Relaxed structures: MnFe2Al

In MnFe2Al, one Al atom in 8 was replaced by Hg or Pb. All runs used one cell of 32 atoms, in which the atoms and the lattice relaxed.

Hg substituting for Al in MnFe2Al (Fm-3m), 1 in 8, spin-polarized, not the ground state, relaxed in PBEsol:
{"group": "Fm-3m", "cell": {"a": 11.281}, "sites": [["Al", "4a", 0, 0, 0], ["Al", "24d", 0, 0.25, 0.25], ["Fe", "32f", 0.1239, 0.1239, 0.1239], ["Fe", "32f", 0.1298, 0.1298, 0.3702], ["Hg", "4b", 0, 0, 0.5], ["Mn", "8c", 0.25, 0.25, 0.25], ["Mn", "24e", 0, 0, 0.2489]]}

Hg substituting for Al in MnFe2Al (Fm-3m), 1 in 8, spin-polarized, not the ground state, relaxed in r2SCAN (doubtful):
{"group": "Fm-3m", "cell": {"a": 11.772}, "sites": [["Al", "4a", 0, 0, 0], ["Al", "24d", 0, 0.25, 0.25], ["Fe", "32f", 0.1257, 0.1257, 0.1257], ["Fe", "32f", 0.1284, 0.1284, 0.3716], ["Hg", "4b", 0, 0, 0.5], ["Mn", "8c", 0.25, 0.25, 0.25], ["Mn", "24e", 0, 0, 0.2449]]}

Pb substituting for Al in MnFe2Al (Fm-3m), 1 in 8, spin-polarized, not the ground state, relaxed in PBEsol:
{"group": "Fm-3m", "cell": {"a": 11.305}, "sites": [["Al", "4a", 0, 0, 0], ["Al", "24d", 0, 0.25, 0.25], ["Fe", "32f", 0.1244, 0.1244, 0.1244], ["Fe", "32f", 0.1298, 0.1298, 0.3702], ["Mn", "8c", 0.25, 0.25, 0.25], ["Mn", "24e", 0, 0, 0.2459], ["Pb", "4b", 0, 0, 0.5]]}

Pb substituting for Al in MnFe2Al (Fm-3m), 1 in 8, spin-polarized, not the ground state, relaxed in r2SCAN (doubtful):
{"group": "Fm-3m", "cell": {"a": 11.779}, "sites": [["Al", "4a", 0, 0, 0], ["Al", "24d", 0, 0.25, 0.25], ["Fe", "32f", 0.1258, 0.1258, 0.1258], ["Fe", "32f", 0.1301, 0.1301, 0.3699], ["Mn", "8c", 0.25, 0.25, 0.25], ["Mn", "24e", 0, 0, 0.2477], ["Pb", "4b", 0, 0, 0.5]]}
